Computed properties of In4GaBAl2Sb8 (Cm)

This crystal was modelled from In2GaAlSb4 (Pm; itself made from GaSb by substitution) by replacing 50% of the Ga by B in an ordered pattern.

Method
Structure relaxed by PBE in the program VASP. Relaxed separately: the machine-learned potential MACE-MPA-0.

Computing times, on virtual CPUs of a shared server
Method | k-points | One run
PBE (VASP) | 5×5×5 | 3.4 min on 16 CPUs
MACE-MPA-0 | n/a | under 1 s on 1 CPU
One run is the wall time to compute the 16-atom cell from scratch, at fixed geometry with those k-points, plus any analysis of its bands, orbitals and charges, which differs between methods.

Structure
The crystal is monoclinic (Cm). Its primitive cell in fractional coordinates:
a, b, c = 8.923, 8.923, 8.957 Å; α, β, γ = 60.11°, 90°, 119.99°
Al 0.9995 0.4995 0.5011
Al 0.4994 0.9994 0.5011
B 0.0003 0.0007 0.499
Ga 0.4996 0.4995 0.501
In 0.0031 0.0057 0.9964
In 0.498 0.5005 0.9964
In 0.0024 0.5011 0.9965
In 0.5014 0.0017 0.9968
Sb 0.621 0.74 0.1389
Sb 0.1089 0.2182 0.1729
Sb 0.1202 0.7405 0.1392
Sb 0.6203 0.2406 0.1392
Sb 0.1178 0.2361 0.6032
Sb 0.6606 0.779 0.6032
Sb 0.1181 0.7787 0.6032
Sb 0.6294 0.2588 0.6118

Al has 4 Sb at 2.65 to 2.79 Å; In has 4 Sb at 2.78 to 2.89 Å; Ga has 4 Sb at 2.65 to 2.80 Å.

Properties
Property | PBE | MACE-MPA-0
Formation energy (eV/atom) | 0.027 | 0.004
Volume per atom (Å³) | 31.58 | 31.40
Bulk modulus (GPa) | n/a | 45

It has no band gap in PBE.

Stability
At 0 K, MACE-MPA-0 finds no imaginary vibration at the zone centre. In PBE it is unstable against its elements.